Relaxed structures: HfZrNb3CN4

Biaxial strain was applied to HfZrNb3CN4 in the (001) plane. Positive strain is tensile. Indices refer to the conventional cell of the ordered crystal (Imm2). The atoms and the rest of the lattice relaxed, so that the only stress is the imposed one.

HfZrNb3CN4 (Imm2), -1% biaxial strain in the (001) plane, relaxed in PBE (VASP):
{"group": "Imm2", "cell": {"a": 3.148, "b": 4.419, "c": 16.202}, "sites": [["C", "2a", 0, 0, 0.5017], ["Hf", "2b", 0, 0.5, 0.0996], ["N", "2a", 0, 0, 0.1028], ["N", "2a", 0, 0, 0.3003], ["N", "2a", 0, 0, 0.6976], ["N", "2a", 0, 0, 0.8971], ["Nb", "2b", 0, 0.5, 0.2939], ["Nb", "2b", 0, 0.5, 0.5], ["Nb", "2b", 0, 0.5, 0.706], ["Zr", "2b", 0, 0.5, 0.901]]}

HfZrNb3CN4 (Imm2), -2% biaxial strain in the (001) plane, relaxed in PBE (VASP):
{"group": "Imm2", "cell": {"a": 3.116, "b": 4.374, "c": 16.391}, "sites": [["C", "2a", 0, 0, 0.5017], ["Hf", "2b", 0, 0.5, 0.0992], ["N", "2a", 0, 0, 0.1036], ["N", "2a", 0, 0, 0.3011], ["N", "2a", 0, 0, 0.6968], ["N", "2a", 0, 0, 0.8963], ["Nb", "2b", 0, 0.5, 0.2927], ["Nb", "2b", 0, 0.5, 0.5], ["Nb", "2b", 0, 0.5, 0.7071], ["Zr", "2b", 0, 0.5, 0.9014]]}

HfZrNb3CN4 (Imm2), -3% biaxial strain in the (001) plane, relaxed in PBE (VASP):
{"group": "Imm2", "cell": {"a": 3.084, "b": 4.33, "c": 16.563}, "sites": [["C", "2a", 0, 0, 0.5018], ["Hf", "2b", 0, 0.5, 0.0989], ["N", "2a", 0, 0, 0.1042], ["N", "2a", 0, 0, 0.3018], ["N", "2a", 0, 0, 0.6961], ["N", "2a", 0, 0, 0.8956], ["Nb", "2b", 0, 0.5, 0.2919], ["Nb", "2b", 0, 0.5, 0.5], ["Nb", "2b", 0, 0.5, 0.7078], ["Zr", "2b", 0, 0.5, 0.9018]]}

HfZrNb3CN4 (Imm2), -3% biaxial strain in the (001) plane, other dimensions held, relaxed in PBE (VASP):
{"group": "Imm2", "cell": {"a": 3.084, "b": 4.33, "c": 16.036}, "sites": [["C", "2a", 0, 0, 0.5016], ["Hf", "2b", 0, 0.5, 0.0996], ["N", "2a", 0, 0, 0.1029], ["N", "2a", 0, 0, 0.3005], ["N", "2a", 0, 0, 0.6976], ["N", "2a", 0, 0, 0.897], ["Nb", "2b", 0, 0.5, 0.2942], ["Nb", "2b", 0, 0.5, 0.5], ["Nb", "2b", 0, 0.5, 0.7057], ["Zr", "2b", 0, 0.5, 0.9009]]}
